Relaxed structures: Ge2Sb2S5

Sheets with different numbers of (0001) layers were taken from layered Ge2Sb2S5, stacked as in the bulk. Indices refer to the conventional cell of the ordered crystal (P-3m1). Each sheet stands free in vacuum, and its atoms and in-plane lattice relaxed.

Ge2Sb2S5 (P-3m1), relaxed in r2SCAN+rVV10 (VASP):
{"group": "P-3m1", "cell": {"a": 3.849, "c": 15.526}, "sites": [["Ge", "2d", "1/3", "2/3", 0.9003], ["S", "1a", 0, 0, 0], ["S", "2d", "1/3", "2/3", 0.197], ["S", "2d", "1/3", "2/3", 0.5918], ["Sb", "2c", 0, 0, 0.3157]]}

Ge2Sb2S5 (P-3m1), relaxed in rev-vdW-DF2 (Quantum ESPRESSO):
{"group": "P-3m1", "cell": {"a": 3.876, "c": 15.527}, "sites": [["Ge", "2d", "1/3", "2/3", 0.8996], ["S", "1a", 0, 0, 0], ["S", "2d", "1/3", "2/3", 0.1984], ["S", "2d", "1/3", "2/3", 0.5885], ["Sb", "2c", 0, 0, 0.318]]}

Ge2Sb2S5 (P-3m1), relaxed in LDA (GPAW):
{"group": "P-3m1", "cell": {"a": 3.796, "c": 15.068}, "sites": [["Ge", "2d", "1/3", "2/3", 0.8991], ["S", "1a", 0, 0, 0], ["S", "2d", "1/3", "2/3", 0.1995], ["S", "2d", "1/3", "2/3", 0.5842], ["Sb", "2c", 0, 0, 0.32]]}

A sheet of Ge2Sb2S5 (P-3m1), 1 layer, relaxed in r2SCAN+rVV10 (VASP):
9
Lattice="3.8438 0 0 -1.9219 3.3288 0 0 0 25.7748" pbc="T T F"
S 0 2.219 6.534
Sb 0 0 7.971
S 1.922 1.11 9.82
Ge 0 2.219 11.335
S 0 0 12.887
Ge 1.922 1.11 14.44
S 0 2.219 15.954
Sb 0 0 17.804
S 1.922 1.11 19.241

A sheet of Ge2Sb2S5 (P-3m1), 1 layer, relaxed in LDA (GPAW):
9
Lattice="3.7888 0 0 -1.8944 3.2812 0 0 0 25.7748" pbc="T T F"
S 0 2.187 6.613
Sb 0 0 8.046
S 1.894 1.094 9.871
Ge 0 2.187 11.359
S 0 0 12.887
Ge 1.894 1.094 14.416
S 0 2.187 15.904
Sb 0 0 17.729
S 1.894 1.094 19.162

A sheet of Ge2Sb2S5 (P-3m1), 2 layers, relaxed in r2SCAN+rVV10 (VASP):
18
Lattice="3.8459 0 0 -1.9229 3.3306 0 0 0 41.266" pbc="T T F"
S 0 2.22 6.508
Sb 0 0 7.944
S 1.923 1.11 9.793
Ge 0 2.22 11.306
S 0 0 12.859
Ge 1.923 1.11 14.409
S 0 2.22 15.922
Sb 0 0 17.767
S 1.923 1.11 19.205
S 0 2.22 22.061
Sb 0 0 23.499
S 1.923 1.11 25.344
Ge 0 2.22 26.857
S 0 0 28.407
Ge 1.923 1.11 29.96
S 0 2.22 31.473
Sb 0 0 33.322
S 1.923 1.11 34.758

A sheet of Ge2Sb2S5 (P-3m1), 2 layers, relaxed in LDA (GPAW):
18
Lattice="3.792 0 0 -1.896 3.284 0 0 0 41.266" pbc="T T F"
S 0 2.189 6.816
Sb 0 0 8.246
S 1.896 1.095 10.07
Ge 0 2.189 11.553
S 0 0 13.084
Ge 1.896 1.095 14.603
S 0 2.189 16.095
Sb 0 0 17.913
S 1.896 1.095 19.362
S 0 2.189 21.904
Sb 0 0 23.353
S 1.896 1.095 25.171
Ge 0 2.189 26.663
S 0 0 28.182
Ge 1.896 1.095 29.713
S 0 2.189 31.196
Sb 0 0 33.02
S 1.896 1.095 34.45
